Relaxed structures: In2GaAlN4

In In2GaAlN4, every Ga atom was replaced by Sc or Y. Each began in the structure of In2GaAlN4, and the atoms and the lattice relaxed within its symmetry.

In2GaAlN4 (P3m1), relaxed in PBE (VASP):
{"group": "P3m1", "cell": {"a": 3.37, "c": 11.054}, "sites": [["Al", "1b", "1/3", "2/3", 0.4872], ["Ga", "1a", 0, 0, 0.2604], ["In", "1a", 0, 0, 0.7358], ["In", "1b", "1/3", "2/3", 0.009], ["N", "1a", 0, 0, 0.0842], ["N", "1a", 0, 0, 0.5357], ["N", "1b", "1/3", "2/3", 0.3158], ["N", "1b", "1/3", "2/3", 0.8127]]}

In2ScAlN4 (P3m1), relaxed in PBE (VASP):
{"group": "P3m1", "cell": {"a": 3.46, "c": 11.049}, "sites": [["Al", "1b", "1/3", "2/3", 0.4914], ["In", "1a", 0, 0, 0.7368], ["In", "1b", "1/3", "2/3", 0.0051], ["N", "1a", 0, 0, 0.0761], ["N", "1a", 0, 0, 0.5353], ["N", "1b", "1/3", "2/3", 0.3221], ["N", "1b", "1/3", "2/3", 0.8065], ["Sc", "1a", 0, 0, 0.2675]]}

In2YAlN4 (P3m1), relaxed in PBE (VASP):
{"group": "P3m1", "cell": {"a": 3.53, "c": 11.313}, "sites": [["Al", "1b", "1/3", "2/3", 0.4997], ["In", "1a", 0, 0, 0.7374], ["In", "1b", "1/3", "2/3", 0.9956], ["N", "1a", 0, 0, 0.0634], ["N", "1a", 0, 0, 0.5412], ["N", "1b", "1/3", "2/3", 0.3351], ["N", "1b", "1/3", "2/3", 0.8018], ["Y", "1a", 0, 0, 0.2666]]}

In2ScAlN4 (P3m1), held on the lattice of In2GaAlN4, relaxed in PBE (VASP):
{"group": "P3m1", "cell": {"a": 3.37, "c": 11.054}, "sites": [["Al", "1b", "1/3", "2/3", 0.4919], ["In", "1a", 0, 0, 0.7347], ["In", "1b", "1/3", "2/3", 0.0027], ["N", "1a", 0, 0, 0.0771], ["N", "1a", 0, 0, 0.5366], ["N", "1b", "1/3", "2/3", 0.3242], ["N", "1b", "1/3", "2/3", 0.808], ["Sc", "1a", 0, 0, 0.2655]]}
